Relaxed structures: Sc6Zn5Si

One point defect at a time was put into Sc6Zn5Si: Sc vacancy (8-fold site); Sc-on-Zn antisite (site 2 of 3). The perfect cell has 36 atoms. Its lattice was held, and the atoms relaxed.

Sc6Zn5Si (Cmmm), relaxed in r2SCAN+rVV10:
{"group": "Cmmm", "cell": {"a": 4.673, "b": 14.072, "c": 6.592}, "sites": [["Sc", "4k", 0, 0, 0.255], ["Sc", "8n", 0, 0.335, 0.2498], ["Si", "2c", 0, 0.5, 0.5], ["Zn", "2b", 0, 0.5, 0], ["Zn", "4i", 0, 0.1666, 0], ["Zn", "4j", 0, 0.1761, 0.5]]}

A neutral Sc vacancy (8-fold site) in Sc6Zn5Si (Cmmm), 36-atom cell, relaxed in r2SCAN:
35
Lattice="-4.6891 0 6.614 2.3445 -7.0609 6.614 2.3445 7.0609 6.614" pbc="T T T"
Sc 0.04 -0.035 1.697
Zn 0.23 -2.46 3.131
Sc -0.003 -0.037 4.948
Zn 2.347 -4.731 6.636
Zn 2.337 -0.003 6.634
Zn -0.034 2.335 6.599
Zn -2.346 -0.179 6.673
Zn -0.174 -2.374 6.759
Sc 0.069 4.738 8.238
Sc 0.032 -4.753 8.269
Sc 2.29 -2.327 8.309
Sc -0.046 -0.041 8.322
Sc -2.354 2.259 8.267
Sc 2.312 2.305 8.256
Zn -2.345 -4.285 9.665
Zn -0.216 -2.467 9.81
Zn -2.33 4.567 9.849
Si -2.351 -0.074 9.934
Zn -0.032 2.453 9.884
Si 0 7.06 9.919
Zn 2.367 -4.618 9.952
Si 2.339 0.006 9.952
Sc -0.058 -4.725 11.536
Sc 2.372 2.38 11.533
Sc 0.057 4.712 11.51
Sc -2.376 -2.335 11.629
Sc 2.327 -2.347 11.571
Sc -0.023 0.021 11.567
Sc -2.323 2.367 11.61
Zn 2.341 0.009 13.199
Zn -0.004 -2.358 13.303
Zn -2.126 4.699 13.342
Zn 0.018 2.533 13.352
Sc -0.006 0.062 14.931
Sc 0.014 -0.033 18.18

A neutral Sc vacancy (8-fold site) in Sc6Zn5Si (Cmmm), 36-atom cell, relaxed in PBEsol:
35
Lattice="-4.6492 0 6.5515 2.3246 -6.9944 6.5515 2.3246 6.9944 6.5515" pbc="T T T"
Sc 0.013 -0.017 1.67
Zn 0.291 -2.402 3.073
Sc -0.003 -0.042 4.896
Zn -0.029 2.317 6.533
Zn 2.323 -4.681 6.58
Zn 2.324 -0.001 6.582
Zn -0.204 -2.344 6.717
Zn -2.324 -0.223 6.651
Sc 0.024 -4.704 8.2
Sc -0.019 -0.02 8.24
Sc -2.336 2.224 8.193
Sc 2.302 2.291 8.185
Sc 0.078 4.696 8.158
Sc 2.261 -2.304 8.254
Zn -2.325 -4.256 9.603
Zn -0.277 -2.413 9.702
Si 0.004 -6.992 9.819
Si -2.334 -0.13 9.803
Zn -0.034 2.413 9.79
Zn -2.305 4.535 9.752
Zn 2.345 -4.595 9.864
Si 2.321 0.012 9.864
Sc -0.052 -4.687 11.434
Sc -0.029 0.014 11.448
Sc 2.348 2.363 11.419
Sc 0.067 4.675 11.373
Sc 2.306 -2.317 11.458
Sc -2.307 2.32 11.486
Sc -2.367 -2.314 11.558
Zn 2.317 0.015 13.063
Zn -0.004 -2.337 13.187
Zn 0.016 2.514 13.211
Zn -2.086 4.657 13.209
Sc -0.003 0.059 14.791
Sc 0.024 -0.014 17.997

A neutral Sc vacancy (8-fold site) in Sc6Zn5Si (Cmmm), 36-atom cell, relaxed in r2SCAN+rVV10:
35
Lattice="-4.6733 0 6.5922 2.3366 -7.0358 6.5922 2.3366 7.0358 6.5922" pbc="T T T"
Sc 0.03 -0.03 1.686
Zn 0.253 -2.439 3.109
Sc -0.002 -0.039 4.933
Zn 2.338 -4.715 6.616
Zn 2.332 -0.002 6.615
Zn -0.033 2.326 6.576
Zn -0.192 -2.362 6.749
Zn -2.337 -0.199 6.666
Sc 0.03 -4.731 8.242
Sc -2.347 2.247 8.239
Sc 2.307 2.301 8.229
Sc 0.074 4.72 8.207
Sc 2.277 -2.322 8.288
Sc -0.034 -0.034 8.291
Zn -2.337 -4.268 9.638
Zn -0.241 -2.446 9.77
Zn -0.034 2.438 9.849
Zn -2.32 4.554 9.812
Si 0.001 -7.035 9.885
Zn 2.358 -4.609 9.921
Si -2.344 -0.099 9.886
Si 2.332 0.008 9.923
Sc -0.057 -4.707 11.5
Sc 2.32 -2.34 11.533
Sc -0.026 0.021 11.528
Sc 2.362 2.377 11.495
Sc 0.061 4.695 11.462
Sc -2.374 -2.331 11.607
Sc -2.315 2.352 11.567
Zn 2.331 0.011 13.151
Zn -0.004 -2.347 13.265
Zn 0.017 2.532 13.308
Zn -2.102 4.683 13.3
Sc -0.005 0.063 14.88
Sc 0.018 -0.029 18.12

A neutral Sc-on-Zn antisite (site 2 of 3) in Sc6Zn5Si (Cmmm), 36-atom cell, relaxed in r2SCAN:
36
Lattice="-4.6891 0 6.614 2.3445 -7.0609 6.614 2.3445 7.0609 6.614" pbc="T T T"
Sc -0.026 -0.012 1.667
Sc 0.026 -0.012 4.947
Zn -0.113 -2.473 6.602
Zn -2.345 0.065 6.614
Zn -0.074 2.35 6.583
Sc 2.329 -2.323 8.243
Sc 0.108 -4.754 8.269
Sc -2.335 -2.207 8.326
Sc 0.019 -0.007 8.263
Sc -2.318 2.334 8.29
Sc 2.212 2.31 8.324
Sc 0.008 4.732 8.253
Zn -2.304 -4.569 9.72
Si 0.02 -7.022 9.928
Zn 2.345 -4.554 9.921
Zn 0.017 -2.516 9.895
Si -2.365 0.038 9.914
Si 2.345 -0.044 9.921
Zn -2.361 4.545 9.947
Zn 2.345 4.599 9.921
Zn -0.041 2.492 10.122
Sc -0.014 -0.083 11.453
Sc 2.477 2.31 11.518
Sc -0.01 4.854 11.516
Sc -0.026 -4.727 11.552
Sc -2.352 -2.329 11.589
Sc 2.36 -2.323 11.599
Sc -2.453 2.306 11.574
Zn 0 -2.379 13.228
Zn -2.189 0.086 13.246
Zn 2.189 0.086 13.21
Sc 0 2.38 13.228
Zn -2.232 4.588 13.24
Zn -2.27 -4.711 13.259
Sc 0.014 -0.083 15.004
Sc -0.019 -0.007 18.193

A neutral Sc-on-Zn antisite (site 2 of 3) in Sc6Zn5Si (Cmmm), 36-atom cell, relaxed in PBEsol:
36
Lattice="-4.6492 0 6.5515 2.3246 -6.9944 6.5515 2.3246 6.9944 6.5515" pbc="T T T"
Sc -0.022 -0.006 1.653
Sc 0.022 -0.006 4.898
Zn -0.102 -2.431 6.536
Zn -0.071 2.329 6.53
Zn -2.325 0.057 6.552
Sc 0.101 -4.704 8.184
Sc 2.31 -2.302 8.167
Sc -2.311 -2.194 8.25
Sc 0.015 -0.005 8.198
Sc -2.305 2.303 8.215
Sc 2.207 2.285 8.244
Sc 0.005 4.689 8.181
Zn -2.283 -4.544 9.643
Si 0.018 -6.958 9.825
Zn 2.325 -4.526 9.827
Zn 0.023 -2.477 9.809
Si -2.342 0.036 9.83
Si 2.325 -0.047 9.827
Zn -2.347 4.517 9.845
Zn 2.325 4.571 9.827
Zn -0.041 2.45 10.012
Sc -0.019 -4.692 11.44
Sc -0.012 -0.078 11.368
Sc 2.442 2.285 11.411
Sc -0.013 4.801 11.405
Sc -2.33 -2.305 11.473
Sc 2.34 -2.302 11.488
Sc -2.426 2.291 11.47
Zn -2.254 -4.666 13.125
Zn 0 -2.369 13.103
Zn -2.195 0.074 13.119
Zn 2.195 0.074 13.087
Sc 0 2.378 13.103
Zn -2.223 4.563 13.118
Sc 0.012 -0.078 14.838
Sc -0.015 -0.005 18.008

A neutral Sc-on-Zn antisite (site 2 of 3) in Sc6Zn5Si (Cmmm), 36-atom cell, relaxed in r2SCAN+rVV10:
36
Lattice="-4.6733 0 6.5922 2.3366 -7.0358 6.5922 2.3366 7.0358 6.5922" pbc="T T T"
Sc -0.027 -0.012 1.659
Sc 0.027 -0.012 4.933
Zn -0.112 -2.462 6.58
Zn -2.337 0.064 6.592
Zn -0.074 2.341 6.561
Sc 0.108 -4.735 8.24
Sc 2.321 -2.316 8.216
Sc 0.019 -0.007 8.235
Sc 0.008 4.714 8.225
Sc -2.327 -2.201 8.299
Sc -2.311 2.327 8.262
Sc 2.205 2.305 8.296
Zn -2.295 -4.556 9.69
Si 0.02 -6.997 9.895
Zn 2.337 -4.542 9.888
Zn 0.017 -2.505 9.863
Si -2.357 0.039 9.882
Si 2.337 -0.043 9.888
Zn -2.354 4.531 9.914
Zn 2.337 4.586 9.888
Zn -0.041 2.48 10.087
Sc -0.014 -0.084 11.416
Sc -0.026 -4.709 11.515
Sc -2.445 2.3 11.536
Sc 2.469 2.305 11.48
Sc -0.01 4.834 11.478
Sc -2.345 -2.321 11.551
Sc 2.352 -2.316 11.561
Zn -2.263 -4.695 13.215
Zn 0 -2.37 13.184
Zn -2.183 0.085 13.203
Zn 2.183 0.085 13.165
Sc 0 2.37 13.184
Zn -2.225 4.573 13.196
Sc 0.014 -0.084 14.953
Sc -0.019 -0.007 18.134
